Relaxed structures: MoSi2C3

Films of MoSi2C3 with (010) faces were cut to different thicknesses. Each has the bulk's composition, and bare surfaces. Indices refer to the conventional cell of the ordered crystal (Imm2). The in-plane lattice was held at the bulk's, and all atoms relaxed.

The (010) surface of MoSi2C3 (Imm2), 4.8 Å film, relaxed in PBE (Quantum ESPRESSO):
6
Lattice="4.6269 0 0 0 3.0475 0 0 0 16.4866" pbc="T T F"
C 2.449 1.524 6.558
Si 3.242 0 6.971
C 4.615 0 8.243
Mo 1.352 1.524 8.243
Si 3.242 0 9.515
C 2.449 1.524 9.929

The (010) surface of MoSi2C3 (Imm2), 9.7 Å film, relaxed in PBE (Quantum ESPRESSO):
12
Lattice="4.6269 0 0 0 3.0475 0 0 0 21.3123" pbc="T T F"
C 2.348 1.524 6.588
Si 3.128 0 7.042
C 4.531 0 8.235
Mo 1.296 1.524 8.252
Si 3.565 0 9.882
C 2.482 1.524 9.972
C 0.169 0 11.341
Si 1.252 1.524 11.431
Mo 3.61 0 13.06
C 2.217 1.524 13.077
Si 0.815 1.524 14.27
C 0.035 0 14.725

The (010) surface of MoSi2C3 (Imm2), 14.5 Å film, relaxed in PBE (Quantum ESPRESSO):
18
Lattice="4.6269 0 0 0 3.0475 0 0 0 26.1381" pbc="T T F"
C 2.296 1.524 6.59
Si 3.078 0 7.043
C 4.483 0 8.232
Mo 1.25 1.524 8.257
Si 3.522 0 9.876
C 2.441 1.524 9.977
C 0.134 0 11.332
Si 1.239 1.524 11.449
Mo 3.687 0 13.069
C 2.228 1.524 13.069
Si 1.239 1.524 14.689
C 0.134 0 14.806
C 2.441 1.524 16.162
Si 3.522 0 16.262
C 4.483 0 17.906
Mo 1.25 1.524 17.881
Si 3.078 0 19.095
C 2.296 1.524 19.548

The (010) surface of MoSi2C3 (Imm2), 19.3 Å film, relaxed in PBE (Quantum ESPRESSO):
24
Lattice="4.6269 0 0 0 3.0475 0 0 0 30.9638" pbc="T T F"
C 2.268 1.524 6.592
Si 3.05 0 7.046
C 4.456 0 8.233
Mo 1.222 1.524 8.259
Si 3.495 0 9.878
C 2.414 1.524 9.977
C 0.108 0 11.334
Si 1.213 1.524 11.449
Mo 3.668 0 13.074
C 2.206 1.524 13.065
Si 1.225 1.524 14.685
C 0.123 0 14.811
C 2.437 1.524 16.152
Si 3.538 0 16.279
C 4.519 0 17.899
Mo 1.355 1.524 17.89
Si 3.526 0 19.515
C 2.421 1.524 19.63
C 0.101 0 20.987
Si 1.182 1.524 21.086
Mo 3.536 0 22.705
C 2.142 1.524 22.731
Si 0.737 1.524 23.918
C 4.582 0 24.372
